Relaxed structures: RhCo2Al4

One point defect at a time was put into RhCo2Al4: Co vacancy; Rh vacancy; Al interstitial. The perfect cell has 28 atoms. Its lattice was held, and the atoms relaxed.

RhCo2Al4 (R-3m), relaxed in r2SCAN+rVV10:
{"group": "R-3m", "cell": {"a": 4.062, "c": 19.417}, "sites": [["Al", "6c", 0, 0, 0.1307], ["Al", "6c", 0, 0, 0.3841], ["Co", "6c", 0, 0, 0.2542], ["Rh", "3a", 0, 0, 0]]}

A neutral Co vacancy in RhCo2Al4 (R-3m), 28-atom cell, relaxed in r2SCAN:
{"group": "R3m", "cell": {"a": 8.14, "c": 19.463}, "sites": [["Al", "3a", 0, 0, 0.1306], ["Al", "3a", 0, 0, 0.3803], ["Al", "3a", 0, 0, 0.6165], ["Al", "3a", 0, 0, 0.874], ["Al", "9b", 0.0002, 0.5001, 0.6166], ["Al", "9b", 0.0016, 0.5008, 0.3813], ["Al", "9b", 0.0044, 0.5022, 0.8703], ["Al", "9b", 0.0265, 0.5132, 0.1313], ["Co", "3a", 0, 0, 0.2532], ["Co", "9b", 0.0002, 0.5001, 0.7462], ["Co", "9b", 0.1679, 0.3357, 0.5858], ["Rh", "3a", 0, 0, 0.0017], ["Rh", "9b", 0.1677, 0.3354, 0.3344]]}

A neutral Co vacancy in RhCo2Al4 (R-3m), 28-atom cell, relaxed in PBEsol:
{"group": "R3m", "cell": {"a": 8.131, "c": 19.424}, "sites": [["Al", "3a", 0, 0, 0.1305], ["Al", "3a", 0, 0, 0.3807], ["Al", "3a", 0, 0, 0.6169], ["Al", "3a", 0, 0, 0.8726], ["Al", "9b", 0.0005, 0.5003, 0.6163], ["Al", "9b", 0.0034, 0.5017, 0.3821], ["Al", "9b", 0.0043, 0.5021, 0.8701], ["Al", "9b", 0.0237, 0.5118, 0.1313], ["Co", "3a", 0, 0, 0.2534], ["Co", "9b", 0.0003, 0.5002, 0.746], ["Co", "9b", 0.1676, 0.3352, 0.5863], ["Rh", "3a", 0, 0, 0.0015], ["Rh", "9b", 0.1673, 0.3346, 0.3341]]}

A neutral Co vacancy in RhCo2Al4 (R-3m), 28-atom cell, relaxed in r2SCAN+rVV10:
{"group": "R3m", "cell": {"a": 8.125, "c": 19.417}, "sites": [["Al", "3a", 0, 0, 0.1306], ["Al", "3a", 0, 0, 0.3806], ["Al", "3a", 0, 0, 0.6164], ["Al", "3a", 0, 0, 0.8736], ["Al", "9b", 0.0002, 0.5001, 0.6164], ["Al", "9b", 0.002, 0.501, 0.3816], ["Al", "9b", 0.0043, 0.5021, 0.8702], ["Al", "9b", 0.0258, 0.5129, 0.1314], ["Co", "3a", 0, 0, 0.2533], ["Co", "9b", 0.0003, 0.5001, 0.7461], ["Co", "9b", 0.1678, 0.3357, 0.586], ["Rh", "3a", 0, 0, 0.0016], ["Rh", "9b", 0.1677, 0.3353, 0.3343]]}

A neutral Rh vacancy in RhCo2Al4 (R-3m), 28-atom cell, relaxed in r2SCAN:
{"group": "R-3m", "cell": {"a": 8.14, "c": 19.463}, "sites": [["Al", "6c", 0, 0, 0.1271], ["Al", "6c", 0, 0, 0.3819], ["Al", "18h", 0.0075, 0.5037, 0.6173], ["Al", "18h", 0.0085, 0.5043, 0.8695], ["Co", "6c", 0, 0, 0.2541], ["Co", "18h", 0.0034, 0.5017, 0.2533], ["Rh", "9e", 0, 0.5, 0]]}

A neutral Rh vacancy in RhCo2Al4 (R-3m), 28-atom cell, relaxed in PBEsol:
{"group": "R-3m", "cell": {"a": 8.131, "c": 19.424}, "sites": [["Al", "6c", 0, 0, 0.1269], ["Al", "6c", 0, 0, 0.3824], ["Al", "18h", 0.0083, 0.5042, 0.8695], ["Al", "18h", 0.0084, 0.5042, 0.6176], ["Co", "6c", 0, 0, 0.2543], ["Co", "18h", 0.0038, 0.5019, 0.2533], ["Rh", "9e", 0, 0.5, 0]]}

A neutral Rh vacancy in RhCo2Al4 (R-3m), 28-atom cell, relaxed in r2SCAN+rVV10:
{"group": "R-3m", "cell": {"a": 8.125, "c": 19.417}, "sites": [["Al", "6c", 0, 0, 0.1271], ["Al", "6c", 0, 0, 0.3822], ["Al", "18h", 0.0077, 0.5038, 0.6172], ["Al", "18h", 0.0085, 0.5042, 0.8695], ["Co", "6c", 0, 0, 0.2542], ["Co", "18h", 0.0035, 0.5017, 0.2534], ["Rh", "9e", 0, 0.5, 0]]}

A neutral Al interstitial in RhCo2Al4 (R-3m), 28-atom cell, relaxed in r2SCAN:
29
Lattice="-4.0698 2.3497 -6.4876 4.0698 2.3497 -6.4876 0 -4.6994 -6.4876" pbc="T T T"
Al -0.121 0.07 -16.933
Co 1.929 -1.114 -16.14
Al -0.004 0.002 -14.343
Al -2.227 -1.187 -13.847
Al -0.086 2.522 -13.847
Al 2.096 -1.21 -13.744
Rh -0.078 -2.218 -12.984
Rh 1.882 1.176 -12.984
Rh 4.01 -2.315 -12.89
Al -0.084 0.048 -11.622
Co 1.969 -1.137 -11.351
Co -2.112 -1.176 -11.342
Co -0.038 2.417 -11.342
Al -0.016 -2.362 -10.428
Al 2.038 1.195 -10.428
Al -2.185 1.261 -10.415
Al 1.821 -1.052 -9.007
Al -1.919 -0.993 -9.022
Al -0.1 2.158 -9.022
Co -0.103 -2.318 -8.027
Co -2.106 1.216 -8.012
Co 1.956 1.248 -8.027
Al -0.066 0.038 -7.326
Rh 2.027 -1.17 -6.481
Al -2.086 1.204 -5.579
Al -0.064 -2.289 -5.487
Al 1.95 1.2 -5.487
Co -0.108 0.062 -4.884
Al -0.038 0.022 -2.481

A neutral Al interstitial in RhCo2Al4 (R-3m), 28-atom cell, relaxed in PBEsol:
29
Lattice="-4.0654 2.3472 -6.4746 4.0654 2.3472 -6.4746 0 -4.6943 -6.4746" pbc="T T T"
Al -0.124 0.071 -16.891
Co 1.92 -1.109 -16.104
Al -0.006 0.003 -14.308
Al -2.223 -1.185 -13.83
Al -0.085 2.518 -13.83
Al 2.095 -1.209 -13.718
Rh -0.078 -2.215 -12.958
Rh 1.88 1.175 -12.958
Rh 4.007 -2.314 -12.862
Al -0.084 0.049 -11.586
Co -2.112 -1.173 -11.325
Co 1.966 -1.135 -11.332
Co -0.04 2.415 -11.325
Al -0.016 -2.367 -10.407
Al 2.042 1.197 -10.407
Al -2.188 1.263 -10.395
Al -1.916 -0.991 -9.007
Al 1.819 -1.05 -8.99
Al -0.099 2.155 -9.007
Co -0.101 -2.313 -8.008
Co -2.102 1.214 -7.993
Co 1.953 1.244 -8.008
Al -0.064 0.037 -7.311
Rh 2.031 -1.173 -6.469
Al -2.083 1.203 -5.564
Al -0.063 -2.287 -5.474
Al 1.949 1.198 -5.474
Co -0.105 0.061 -4.878
Al -0.042 0.024 -2.476

A neutral Al interstitial in RhCo2Al4 (R-3m), 28-atom cell, relaxed in r2SCAN+rVV10:
29
Lattice="-4.0623 2.3454 -6.4723 4.0623 2.3454 -6.4723 0 -4.6907 -6.4723" pbc="T T T"
Al -0.121 0.07 -16.892
Co 1.926 -1.112 -16.102
Al -0.004 0.003 -14.308
Al -2.222 -1.184 -13.82
Al -0.086 2.516 -13.82
Al 2.092 -1.208 -13.712
Rh -0.077 -2.215 -12.952
Rh 1.88 1.174 -12.952
Rh 4.003 -2.311 -12.86
Al -0.084 0.048 -11.592
Co -2.109 -1.174 -11.318
Co 1.965 -1.135 -11.326
Co -0.037 2.413 -11.318
Al -0.015 -2.358 -10.402
Al 2.035 1.192 -10.402
Al -2.181 1.259 -10.389
Al 1.82 -1.051 -8.986
Al -1.917 -0.991 -9.001
Al -0.1 2.156 -9.001
Co -0.103 -2.313 -8.006
Co -2.102 1.213 -7.992
Co 1.952 1.246 -8.006
Al -0.066 0.038 -7.312
Rh 2.023 -1.168 -6.464
Al -2.082 1.202 -5.565
Al -0.064 -2.286 -5.471
Al 1.947 1.198 -5.471
Co -0.108 0.062 -4.874
Al -0.038 0.022 -2.476
